Relaxed structures: Pb3SnTe4

In Pb3SnTe4, every Pb atom was replaced by Zn, Ge or Cd. Each began in the structure of Pb3SnTe4, and the atoms and the lattice relaxed within its symmetry.

Ge3SnTe4 (P4/mmm), unstable to distortion according to a learned potential, relaxed in r2SCAN (VASP):
{"group": "P4/mmm", "cell": {"a": 4.303, "c": 12.138}, "sites": [["Ge", "1b", 0, 0, 0.5], ["Ge", "2h", 0.5, 0.5, 0.2548], ["Sn", "1a", 0, 0, 0], ["Te", "1c", 0.5, 0.5, 0], ["Te", "1d", 0.5, 0.5, 0.5], ["Te", "2g", 0, 0, 0.2573]]}

Ge3SnTe4 (P4/mmm), unstable to distortion according to a learned potential, relaxed in PBE (VASP):
{"group": "P4/mmm", "cell": {"a": 4.331, "c": 12.222}, "sites": [["Ge", "1b", 0, 0, 0.5], ["Ge", "2h", 0.5, 0.5, 0.2543], ["Sn", "1a", 0, 0, 0], ["Te", "1c", 0.5, 0.5, 0], ["Te", "1d", 0.5, 0.5, 0.5], ["Te", "2g", 0, 0, 0.2576]]}

Cd3SnTe4 (P4/mmm), relaxed in r2SCAN (VASP):
{"group": "P4/mmm", "cell": {"a": 4.362, "c": 12.235}, "sites": [["Cd", "1b", 0, 0, 0.5], ["Cd", "2h", 0.5, 0.5, 0.2535], ["Sn", "1a", 0, 0, 0], ["Te", "1c", 0.5, 0.5, 0], ["Te", "1d", 0.5, 0.5, 0.5], ["Te", "2g", 0, 0, 0.2538]]}

Cd3SnTe4 (P4/mmm), held on the lattice of Pb3SnTe4, relaxed in r2SCAN (VASP):
{"group": "P4/mmm", "cell": {"a": 4.591, "c": 13.012}, "sites": [["Cd", "1b", 0, 0, 0.5], ["Cd", "2h", 0.5, 0.5, 0.2582], ["Sn", "1a", 0, 0, 0], ["Te", "1c", 0.5, 0.5, 0], ["Te", "1d", 0.5, 0.5, 0.5], ["Te", "2g", 0, 0, 0.2563]]}

Cd3SnTe4 (P4/mmm), held on the lattice of Pb3SnTe4, relaxed in PBE (VASP):
{"group": "P4/mmm", "cell": {"a": 4.614, "c": 13.083}, "sites": [["Cd", "1b", 0, 0, 0.5], ["Cd", "2h", 0.5, 0.5, 0.2573], ["Sn", "1a", 0, 0, 0], ["Te", "1c", 0.5, 0.5, 0], ["Te", "1d", 0.5, 0.5, 0.5], ["Te", "2g", 0, 0, 0.2551]]}
